Relaxed structures: AlNbO4

In AlNbO4, every Al atom was replaced by Y or La. Each began in the structure of AlNbO4, and the atoms and the lattice relaxed within its symmetry.

YNbO4 (C2/m), relaxed in LDA (SIESTA):
{"group": "C2/m", "cell": {"a": 13.341, "b": 3.941, "c": 7.049, "beta": 106.2}, "sites": [["Nb", "4i", 0.0977, 0, 0.7009], ["O", "4i", 0.0503, 0, 0.3708], ["O", "4i", 0.1222, 0.5, 0.6869], ["O", "4i", 0.1337, 0, 0.9697], ["O", "4i", 0.2403, 0, 0.6373], ["Y", "4i", 0.1958, 0, 0.2855]]}

LaNbO4 (C2/m), unstable to distortion according to a learned potential, relaxed in r2SCAN (our DFT code):
{"group": "C2/m", "cell": {"a": 14.005, "b": 4.011, "c": 7.439, "beta": 105.43}, "sites": [["La", "4i", 0.1931, 0, 0.2695], ["Nb", "4i", 0.094, 0, 0.689], ["O", "4i", 0.0465, 0, 0.3711], ["O", "4i", 0.1144, 0.5, 0.6754], ["O", "4i", 0.1332, 0, 0.9434], ["O", "4i", 0.2317, 0, 0.6316]]}

LaNbO4 (C2/m), unstable to distortion according to a learned potential, relaxed in PBEsol (our DFT code):
{"group": "C2/m", "cell": {"a": 13.913, "b": 4.002, "c": 7.381, "beta": 105.36}, "sites": [["La", "4i", 0.1939, 0, 0.2701], ["Nb", "4i", 0.0943, 0, 0.688], ["O", "4i", 0.0472, 0, 0.3711], ["O", "4i", 0.115, 0.5, 0.6756], ["O", "4i", 0.1337, 0, 0.9445], ["O", "4i", 0.2322, 0, 0.6302]]}
